Relaxed structures: SnSi3C2Ge2

In SnSi3C2Ge2, every Si atom was replaced by Ti, Nb or Pb. Each began in the structure of SnSi3C2Ge2, and the atoms and the lattice relaxed within its symmetry.

SnSi3C2Ge2 (P3m1), relaxed in PBE (GPAW):
{"group": "P3m1", "cell": {"a": 3.648, "c": 12.1}, "sites": [["C", "1a", 0, 0, 0.4629], ["C", "1c", "2/3", "1/3", 0.2624], ["Ge", "1a", 0, 0, 0.0208], ["Ge", "1b", "1/3", "2/3", 0.7438], ["Si", "1a", 0, 0, 0.3076], ["Si", "1a", 0, 0, 0.8233], ["Si", "1c", "2/3", "1/3", 0.1036], ["Sn", "1b", "1/3", "2/3", 0.5236]]}
